Relaxed structures: TaNbO5

One point defect at a time was put into TaNbO5: Ta-on-Nb antisite; F interstitial. The perfect cell has 28 atoms. Its lattice was held, and the atoms relaxed.

TaNbO5 (Pmm2), relaxed in PBE (VASP):
{"group": "Pmm2", "cell": {"a": 3.856, "b": 13.065, "c": 3.952}, "sites": [["Nb", "2g", 0, 0.1456, 0.0564], ["O", "1a", 0, 0, 0.0068], ["O", "1d", 0.5, 0.5, 0.9877], ["O", "2g", 0, 0.1473, 0.5099], ["O", "2g", 0, 0.3151, 0.9942], ["O", "2h", 0.5, 0.1847, 0.0026], ["O", "2h", 0.5, 0.3513, 0.485], ["Ta", "2h", 0.5, 0.3538, 0.9547]]}

A neutral Ta-on-Nb antisite in TaNbO5 (Pmm2), 28-atom cell, relaxed in PBE (VASP):
28
Lattice="-3.8561 0 -3.9516 3.8561 0 -3.9516 0 -13.0653 0" pbc="T T T"
O 0 -13.064 -7.881
Ta 0 -11.143 -7.706
Nb 0 -1.89 -7.679
O 0 -11.145 -5.875
O 0 -1.925 -5.887
Ta -1.921 -8.437 -4.127
Ta 1.921 -8.437 -4.127
Ta -1.931 -4.618 -4.131
Ta 1.931 -4.618 -4.131
O 0 -8.937 -3.968
O -1.936 -6.531 -3.997
O 1.936 -6.531 -3.997
O 0 -4.118 -3.976
O -1.925 -10.652 -3.94
O 1.925 -10.652 -3.94
O -1.929 -2.415 -3.94
O 1.929 -2.415 -3.94
O 0 -0.009 -3.916
Nb 0 -11.177 -3.756
Nb 0 -1.912 -3.727
O -1.932 -8.472 -2.032
O 1.932 -8.472 -2.032
O -1.925 -4.591 -2.034
O 1.925 -4.591 -2.034
O 0 -11.143 -1.943
O 0 -1.936 -1.935
O 0 -8.967 -0.025
O 0 -4.118 -0.019

A neutral F interstitial in TaNbO5 (Pmm2), 28-atom cell, spin-polarized, relaxed in PBE (VASP):
29
Lattice="-3.8561 0 -3.9516 3.8561 0 -3.9516 0 -13.0653 0" pbc="T T T"
Nb 0.042 -11.455 -7.723
Nb 0.042 -1.741 -7.723
O 0.007 -11.23 -5.944
O 0.007 -1.967 -5.944
Ta -1.929 -8.536 -4.068
Ta 1.965 -8.545 -4.066
Ta -1.929 -4.66 -4.068
Ta 1.965 -4.652 -4.066
O -1.887 -10.654 -3.95
O 0.015 -8.987 -3.963
O -1.958 -6.598 -3.983
O 1.993 -6.598 -3.989
O 0.015 -4.209 -3.963
O -1.887 -2.543 -3.95
O -0.077 -0.066 -3.999
O 1.912 -10.665 -3.944
O 1.912 -2.532 -3.944
O -2.846 -0.066 -3.871
Nb 0.013 -11.255 -3.758
Nb 0.013 -1.941 -3.758
F 2.546 -0.066 -3.784
O -1.916 -8.48 -2.018
O 1.947 -8.475 -2.02
O -1.916 -4.716 -2.018
O 1.947 -4.721 -2.02
O -0.016 -11.287 -1.941
O -0.016 -1.91 -1.941
O 0.019 -9.05 -0.028
O 0.019 -4.146 -0.028
